Orthorhombic Re6Fe6AlGa3 from first principles

This crystal was derived from Mn3Fe3Ga2 (Pmmm) by replacing Mn by Re, then replacing 25% of the Ga by Al in an ordered pattern.

Method
r2SCAN: meta-GGA DFT (VASP), gave the structure
PBEsol: plane-wave DFT (GPAW), relaxed for itself
PET-OMat-S: machine-learned potential, relaxed for itself

Computing times, on virtual CPUs of a shared Intel Xeon server
Method | k-points | One run
r2SCAN (VASP) | 7×7×7 | not given
PBEsol (GPAW) | 7×7×7 | 17 min on 8 CPUs
PET-OMat-S | n/a | under 1 s on 1 CPU
PBEsol+DMFT (w2dynamics) | 8×8×8 | not given
One run is the wall time to compute the 16-atom cell from scratch, at fixed geometry with those k-points, plus any analysis of its bands, orbitals and charges, which differs between methods. DMFT's k-points and times are for primitive cells, which can have fewer atoms, and one run covers its bands and all the iterations of its loop.

r2SCAN tends to overstate a metal's moments. The spins were started parallel, and another order may lie lower.

Structure
{"space_group": "Fmm2 (No. 42)", "abc_angstrom": [6.303, 8.235, 16.656], "angles": [90, 90, 90], "sites": [["Re", "8c", 0, 0.2497, 0.2503], ["Re", "8b", 0.25, 0.25, 0.3769], ["Re", "8b", 0.25, 0.25, 0.1232], ["Fe", "8c", 0, 0.2487, 0.4998], ["Fe", "8d", 0.2498, 0, 0.2498], ["Fe", "8d", 0.2507, 0, 0.0002], ["Al", "4a", 0, 0, 0.3744], ["Ga", "4a", 0, 0, 0.8759], ["Ga", "4a", 0, 0, 0.6251], ["Ga", "4a", 0, 0, 0.1242]]}

Stability
At 0 K, PET-OMat-S finds no imaginary vibration in a supercell of 64 atoms. In r2SCAN it is unstable against its elements.

Properties
Method | Formation energy (eV/atom) | Spin moment per atom (μB) | Volume per atom (Å³) | Bulk modulus (GPa)
r2SCAN | 0.071 | 1.01 | 13.51 | n/a
PBEsol | 0.106 | 0.71 | 13.11 | n/a
PET-OMat-S | 0.112 | n/a | 13.56 | 195

It has no band gap in r2SCAN, and the states at the Fermi level are mainly Re d and Fe d. Dynamical mean-field theory (PBEsol+DMFT in w2dynamics; U = 6.6 eV and J = 0.82 eV on Fe d) describes the paramagnet at 600 K. Such results depend on U and J. The paramagnet is a metal whose carriers scatter off the localised d electrons of Fe, so no mass enhancement is given. It has unscreened d moments of up to 2.2 μB.